Relaxed structures: ScHfRuCo

Films of ScHfRuCo with (110) faces were cut to different thicknesses. Each has the bulk's composition, and bare surfaces. The in-plane lattice was held at the bulk's, and all atoms relaxed.

The (110) surface of ScHfRuCo (P4mm), 4.5 Å film, spin-polarized, relaxed in PBEsol:
8
Lattice="6.2396 0 0 0 4.4714 0 0 0 15.2334" pbc="T T F"
Sc 0.027 2.236 6.473
Hf 3.145 2.236 6.496
Ru 1.626 0 6.665
Co 4.653 0 6.81
Co 4.653 2.236 8.423
Ru 1.626 2.236 8.569
Hf 3.145 0 8.738
Sc 0.027 0 8.76

The (110) surface of ScHfRuCo (P4mm), 4.5 Å film, spin-polarized, relaxed in r2SCAN (doubtful):
8
Lattice="6.3676 0 0 0 4.5089 0 0 0 15.2334" pbc="T T F"
Sc 0.092 2.254 6.423
Hf 3.122 2.254 6.472
Ru 1.665 0 6.635
Co 4.766 0 6.861
Co 4.766 2.254 8.372
Ru 1.665 2.254 8.599
Sc 0.092 0 8.811
Hf 3.122 0 8.761

The (110) surface of ScHfRuCo (P4mm), 6.7 Å film, spin-polarized, relaxed in PBEsol:
12
Lattice="6.2396 0 0 0 4.4714 0 0 0 17.4668" pbc="T T F"
Sc 0.021 2.236 6.441
Hf 3.159 2.236 6.54
Ru 1.632 0 6.599
Co 4.653 0 6.694
Hf 3.176 0 8.733
Sc 6.239 0 8.733
Ru 1.591 2.236 8.733
Co 4.658 2.236 8.733
Co 4.653 0 10.773
Ru 1.632 0 10.868
Hf 3.159 2.236 10.927
Sc 0.021 2.236 11.025

The (110) surface of ScHfRuCo (P4mm), 6.7 Å film, spin-polarized, relaxed in r2SCAN (doubtful):
12
Lattice="6.3676 0 0 0 4.5089 0 0 0 17.4668" pbc="T T F"
Sc 0.037 2.254 6.437
Hf 3.181 2.254 6.514
Ru 1.677 0 6.578
Co 4.759 0 6.617
Sc 0.018 0 8.733
Hf 3.219 0 8.733
Ru 1.644 2.254 8.733
Co 4.749 2.254 8.733
Ru 1.677 0 10.888
Co 4.759 0 10.85
Sc 0.037 2.254 11.03
Hf 3.181 2.254 10.953

The (110) surface of ScHfRuCo (P4mm), 8.9 Å film, spin-polarized, relaxed in PBEsol:
16
Lattice="6.2396 0 0 0 4.4714 0 0 0 19.7002" pbc="T T F"
Sc 0.019 2.236 6.448
Hf 3.165 2.236 6.532
Ru 1.637 0 6.62
Co 4.654 0 6.73
Hf 3.177 0 8.741
Sc 6.235 0 8.72
Ru 1.596 2.236 8.714
Co 4.659 2.236 8.673
Ru 1.596 0 10.986
Co 4.659 0 11.027
Hf 3.177 2.236 10.959
Sc 6.235 2.236 10.98
Co 4.654 2.236 12.971
Ru 1.637 2.236 13.08
Hf 3.165 0 13.168
Sc 0.019 0 13.253

The (110) surface of ScHfRuCo (P4mm), 8.9 Å film, spin-polarized, relaxed in r2SCAN (doubtful):
16
Lattice="6.3676 0 0 0 4.5089 0 0 0 19.7002" pbc="T T F"
Sc 0.04 2.254 6.425
Hf 3.189 2.254 6.505
Ru 1.683 0 6.586
Co 4.756 0 6.629
Sc 0.006 0 8.714
Hf 3.225 0 8.73
Ru 1.64 2.254 8.714
Co 4.751 2.254 8.672
Ru 1.64 0 10.987
Co 4.751 0 11.028
Sc 0.006 2.254 10.986
Hf 3.225 2.254 10.97
Ru 1.683 2.254 13.114
Co 4.756 2.254 13.071
Hf 3.189 0 13.195
Sc 0.04 0 13.275
